Relaxed structures: NaZr2AsTe2

One point defect at a time was put into NaZr2AsTe2: As vacancy; Na-on-Te antisite; Te interstitial. The perfect cell has 24 atoms. Its lattice was held, and the atoms relaxed.

A neutral As vacancy in NaZr2AsTe2 (R-3m), 24-atom cell, relaxed in r2SCAN:
{"group": "R-3m", "cell": {"a": 8.039, "c": 32.506}, "sites": [["As", "9e", 0, 0.5, 0], ["Na", "3b", 0, 0, 0.5], ["Na", "9d", 0, 0.5, 0.5], ["Te", "6c", 0, 0, 0.2357], ["Te", "18h", 0.0033, 0.5016, 0.7657], ["Zr", "6c", 0, 0, 0.376], ["Zr", "18h", 0.0048, 0.5024, 0.3756]]}

A neutral As vacancy in NaZr2AsTe2 (R-3m), 24-atom cell, relaxed in PBEsol:
{"group": "R-3m", "cell": {"a": 7.914, "c": 32.493}, "sites": [["As", "9e", 0, 0.5, 0], ["Na", "3b", 0, 0, 0.5], ["Na", "9d", 0, 0.5, 0.5], ["Te", "6c", 0, 0, 0.2364], ["Te", "18h", 0.0028, 0.5014, 0.7655], ["Zr", "6c", 0, 0, 0.3759], ["Zr", "18h", 0.0016, 0.5008, 0.3755]]}

A neutral Na-on-Te antisite in NaZr2AsTe2 (R-3m), 24-atom cell, relaxed in r2SCAN:
{"group": "R3m", "cell": {"a": 8.039, "c": 32.506}, "sites": [["As", "3a", 0, 0, 0.4961], ["As", "9b", 0.1683, 0.3366, 0.8339], ["Na", "3a", 0, 0, 0.2736], ["Na", "3a", 0, 0, 0.9997], ["Na", "9b", 0.1818, 0.3637, 0.3366], ["Te", "3a", 0, 0, 0.7358], ["Te", "9b", 0.1667, 0.3334, 0.0652], ["Te", "9b", 0.1672, 0.3344, 0.6003], ["Zr", "3a", 0, 0, 0.1238], ["Zr", "3a", 0, 0, 0.8753], ["Zr", "9b", 0.0049, 0.5025, 0.1229], ["Zr", "9b", 0.1799, 0.3597, 0.2063]]}

A neutral Na-on-Te antisite in NaZr2AsTe2 (R-3m), 24-atom cell, relaxed in PBEsol:
{"group": "R3m", "cell": {"a": 7.914, "c": 32.493}, "sites": [["As", "3a", 0, 0, 0.505], ["As", "9b", 0.0041, 0.5021, 0.499], ["Na", "3a", 0, 0, 0.7286], ["Na", "3a", 0, 0, 0], ["Na", "9b", 0.024, 0.512, 0.9971], ["Te", "3a", 0, 0, 0.2649], ["Te", "9b", 0.0012, 0.5006, 0.7333], ["Te", "9b", 0.1667, 0.3334, 0.6005], ["Zr", "3a", 0, 0, 0.1245], ["Zr", "3a", 0, 0, 0.8759], ["Zr", "9b", 0, 0.5, 0.8768], ["Zr", "9b", 0.0283, 0.5141, 0.1269]]}

A neutral Te interstitial in NaZr2AsTe2 (R-3m), 24-atom cell, relaxed in r2SCAN:
{"group": "R3m", "cell": {"a": 8.039, "c": 32.506}, "sites": [["As", "3a", 0, 0, 0.9961], ["As", "9b", 0.0038, 0.5019, 0.0031], ["Na", "3a", 0, 0, 0.5018], ["Na", "9b", 0.1975, 0.395, 0.8373], ["Te", "3a", 0, 0, 0.2394], ["Te", "3a", 0, 0, 0.7479], ["Te", "3a", 0, 0, 0.8288], ["Te", "9b", 0.0149, 0.5074, 0.2377], ["Te", "9b", 0.1667, 0.3334, 0.1021], ["Zr", "3a", 0, 0, 0.3788], ["Zr", "3a", 0, 0, 0.6297], ["Zr", "9b", 0.0082, 0.5041, 0.6251], ["Zr", "9b", 0.1854, 0.3708, 0.7095]]}

A neutral Te interstitial in NaZr2AsTe2 (R-3m), 24-atom cell, relaxed in PBEsol:
{"group": "R3m", "cell": {"a": 7.914, "c": 32.493}, "sites": [["As", "3a", 0, 0, 0.0044], ["As", "9b", 0.1679, 0.3358, 0.3299], ["Na", "3a", 0, 0, 0.4983], ["Na", "9b", 0.0648, 0.5324, 0.4965], ["Te", "3a", 0, 0, 0.17], ["Te", "3a", 0, 0, 0.2513], ["Te", "3a", 0, 0, 0.7606], ["Te", "9b", 0.1668, 0.3335, 0.5652], ["Te", "9b", 0.1735, 0.3471, 0.0955], ["Zr", "3a", 0, 0, 0.3701], ["Zr", "3a", 0, 0, 0.6214], ["Zr", "9b", 0.0367, 0.5183, 0.6241], ["Zr", "9b", 0.1688, 0.3376, 0.7078]]}
